Relaxed structures: B2AsP

In B2AsP, every P atom was replaced by N or Sb. Each began in the structure of B2AsP, and the atoms and the lattice relaxed within its symmetry.

B2AsP (P-4m2), relaxed in HSE06 (VASP):
{"group": "P-4m2", "cell": {"a": 3.283, "c": 13.947}, "sites": [["As", "1b", 0.5, 0.5, 0], ["As", "2e", 0, 0, 0.1731], ["B", "2g", 0, 0.5, 0.2608], ["B", "2g", 0, 0.5, 0.5801], ["B", "2g", 0, 0.5, 0.9134], ["P", "1d", 0, 0, 0.5], ["P", "2f", 0.5, 0.5, 0.3397]]}

B2AsP (P-4m2), relaxed in PBEsol (VASP):
{"group": "P-4m2", "cell": {"a": 3.287, "c": 13.957}, "sites": [["As", "1b", 0.5, 0.5, 0], ["As", "2e", 0, 0, 0.1735], ["B", "2g", 0, 0.5, 0.2614], ["B", "2g", 0, 0.5, 0.5799], ["B", "2g", 0, 0.5, 0.9132], ["P", "1d", 0, 0, 0.5], ["P", "2f", 0.5, 0.5, 0.3401]]}

B2AsP (P-4m2), relaxed in r2SCAN (VASP):
{"group": "P-4m2", "cell": {"a": 3.294, "c": 13.988}, "sites": [["As", "1b", 0.5, 0.5, 0], ["As", "2e", 0, 0, 0.1731], ["B", "2g", 0, 0.5, 0.2609], ["B", "2g", 0, 0.5, 0.5801], ["B", "2g", 0, 0.5, 0.9134], ["P", "1d", 0, 0, 0.5], ["P", "2f", 0.5, 0.5, 0.3397]]}

B2AsP (P-4m2), relaxed in LDA (Quantum ESPRESSO):
{"group": "P-4m2", "cell": {"a": 3.267, "c": 13.87}, "sites": [["As", "1b", 0.5, 0.5, 0], ["As", "2e", 0, 0, 0.1735], ["B", "2g", 0, 0.5, 0.2614], ["B", "2g", 0, 0.5, 0.5799], ["B", "2g", 0, 0.5, 0.9132], ["P", "1d", 0, 0, 0.5], ["P", "2f", 0.5, 0.5, 0.3401]]}

B2AsN (P-4m2), relaxed in HSE06 (VASP):
{"group": "P-4m2", "cell": {"a": 2.981, "c": 12.589}, "sites": [["As", "1b", 0.5, 0.5, 0], ["As", "2e", 0, 0, 0.1999], ["B", "2g", 0, 0.5, 0.303], ["B", "2g", 0, 0.5, 0.5653], ["B", "2g", 0, 0.5, 0.8998], ["N", "1d", 0, 0, 0.5], ["N", "2f", 0.5, 0.5, 0.3696]]}

B2AsN (P-4m2), relaxed in PBEsol (VASP):
{"group": "P-4m2", "cell": {"a": 2.986, "c": 12.62}, "sites": [["As", "1b", 0.5, 0.5, 0], ["As", "2e", 0, 0, 0.2006], ["B", "2g", 0, 0.5, 0.3043], ["B", "2g", 0, 0.5, 0.565], ["B", "2g", 0, 0.5, 0.8994], ["N", "1d", 0, 0, 0.5], ["N", "2f", 0.5, 0.5, 0.3702]]}

B2AsN (P-4m2), relaxed in r2SCAN (VASP):
{"group": "P-4m2", "cell": {"a": 2.999, "c": 12.624}, "sites": [["As", "1b", 0.5, 0.5, 0], ["As", "2e", 0, 0, 0.1995], ["B", "2g", 0, 0.5, 0.3019], ["B", "2g", 0, 0.5, 0.5655], ["B", "2g", 0, 0.5, 0.9], ["N", "1d", 0, 0, 0.5], ["N", "2f", 0.5, 0.5, 0.3694]]}

B2SbAs (P-4m2), relaxed in HSE06 (VASP):
{"group": "P-4m2", "cell": {"a": 3.536, "c": 15.041}, "sites": [["As", "1b", 0.5, 0.5, 0], ["As", "2e", 0, 0, 0.155], ["B", "2g", 0, 0.5, 0.2315], ["B", "2g", 0, 0.5, 0.5892], ["B", "2g", 0, 0.5, 0.9226], ["Sb", "1d", 0, 0, 0.5], ["Sb", "2f", 0.5, 0.5, 0.3218]]}

B2SbAs (P-4m2), relaxed in PBEsol (VASP):
{"group": "P-4m2", "cell": {"a": 3.541, "c": 15.055}, "sites": [["As", "1b", 0.5, 0.5, 0], ["As", "2e", 0, 0, 0.1547], ["B", "2g", 0, 0.5, 0.2309], ["B", "2g", 0, 0.5, 0.5893], ["B", "2g", 0, 0.5, 0.9227], ["Sb", "1d", 0, 0, 0.5], ["Sb", "2f", 0.5, 0.5, 0.3215]]}

B2SbAs (P-4m2), relaxed in r2SCAN (VASP):
{"group": "P-4m2", "cell": {"a": 3.552, "c": 15.104}, "sites": [["As", "1b", 0.5, 0.5, 0], ["As", "2e", 0, 0, 0.1548], ["B", "2g", 0, 0.5, 0.2312], ["B", "2g", 0, 0.5, 0.5893], ["B", "2g", 0, 0.5, 0.9227], ["Sb", "1d", 0, 0, 0.5], ["Sb", "2f", 0.5, 0.5, 0.3216]]}

B2SbAs (P-4m2), relaxed in LDA (Quantum ESPRESSO):
{"group": "P-4m2", "cell": {"a": 3.513, "c": 14.937}, "sites": [["As", "1b", 0.5, 0.5, 0], ["As", "2e", 0, 0, 0.1549], ["B", "2g", 0, 0.5, 0.2315], ["B", "2g", 0, 0.5, 0.5892], ["B", "2g", 0, 0.5, 0.9226], ["Sb", "1d", 0, 0, 0.5], ["Sb", "2f", 0.5, 0.5, 0.3217]]}
